Pd3Pt5Se8 (P1)

This crystal was modelled from PdSe (P42/m) by replacing 62.5% of the Pd by Pt in an ordered pattern.

Method
The geometry is from PBEsol (VASP, 450 eV cutoff). Single-point runs followed with the hybrid HSE06 (VASP). Values from the machine-learned potential PET-OMat-S follow a separate relaxation.

Computing times, on virtual CPUs of a shared server
Method | k-points | One run
PBEsol (VASP) | 4×4×4 | 2.9 min on 4 CPUs
r2SCAN (VASP) | 4×4×4 | 2.3 min on 16 CPUs
HSE06 (VASP) | 3×3×2 | 15 min on 16 CPUs
PET-OMat-S | n/a | under 1 s on 1 CPU
One run is the wall time to compute the 16-atom cell from scratch, at fixed geometry with those k-points, plus any analysis of its bands, orbitals and charges, which differs between methods.

Spin-orbit coupling is left out of the properties listed below, though the crystal holds Pt.

Structure
The crystal is triclinic (P1). Its primitive cell in extended XYZ format, in Å:
16
Lattice="6.7176 -0.0002 -0.0017 0.0017 0.0003 -6.7139 -0.0003 6.9244 -0.0003" pbc="T T T"
Se 1.305 5.35 -2.054
Se 4.652 1.893 -1.313
Se 2.065 1.882 -5.404
Se 5.407 5.347 -4.655
Se 5.404 1.577 -4.65
Se 2.061 5.043 -5.406
Se 4.658 5.034 -1.308
Se 1.309 1.572 -2.06
Pt 3.549 0.003 -4.985
Pt 4.977 3.46 -3.165
Pt 3.364 3.462 -6.707
Pt 6.711 0 -3.354
Pt 6.717 5.193 -0.002
Pd 1.761 3.459 -3.538
Pd 3.172 0.003 -1.766
Pd 6.716 1.731 -0.005

Pd has 4 Se at 2.44 to 2.47 Å; Pt has 4 Se at 2.42 to 2.46 Å.

Stability
At 0 K, PET-OMat-S finds no imaginary vibration in a supercell of 64 atoms. Its PBEsol energy of mixing from PdSe and PtSe in the P42/m structure is −3 meV/atom.

Properties
Method | Band gap (eV) | Formation energy (eV/atom) | Volume per atom (Å³) | Bulk modulus (GPa)
PBEsol | 0.00 | −0.300 | 19.52 | n/a
HSE06 | 0.66 | n/a | n/a | n/a
PET-OMat-S | n/a | −0.315 | 20.45 | 106

It has no band gap in PBEsol.